Relaxed structures: CrMoN2

A uniaxial stress strained CrMoN2 along [1-100]. Positive strain is tensile. The atoms and the rest of the lattice relaxed, so that the only stress is the imposed one.

CrMoN2 (P-3m1), +0.75% uniaxial strain along [1-100], relaxed in PBEsol (VASP):
{"group": "C2/m", "cell": {"a": 4.826, "b": 2.76, "c": 5.346, "beta": 90.05}, "sites": [["Cr", "2c", 0, 0, 0.5], ["Mo", "2a", 0, 0, 0], ["N", "4i", 0.1676, 0.5, 0.7315]]}

CrMoN2 (P-3m1), +1.5% uniaxial strain along [1-100], relaxed in PBEsol (VASP):
{"group": "C2/m", "cell": {"a": 4.862, "b": 2.755, "c": 5.338, "beta": 90.1}, "sites": [["Cr", "2c", 0, 0, 0.5], ["Mo", "2a", 0, 0, 0], ["N", "4i", 0.1685, 0.5, 0.7315]]}

CrMoN2 (P-3m1), +2.25% uniaxial strain along [1-100], relaxed in PBEsol (VASP):
{"group": "C2/m", "cell": {"a": 4.898, "b": 2.75, "c": 5.329, "beta": 90.15}, "sites": [["Cr", "2c", 0, 0, 0.5], ["Mo", "2a", 0, 0, 0], ["N", "4i", 0.1694, 0.5, 0.7316]]}

CrMoN2 (P-3m1), +2.25% uniaxial strain along [1-100], other dimensions held, relaxed in PBEsol (VASP):
{"group": "C2/m", "cell": {"a": 4.898, "b": 2.766, "c": 5.354, "beta": 90.0}, "sites": [["Cr", "2c", 0, 0, 0.5], ["Mo", "2a", 0, 0, 0], ["N", "4i", 0.1688, 0.5, 0.2682]]}
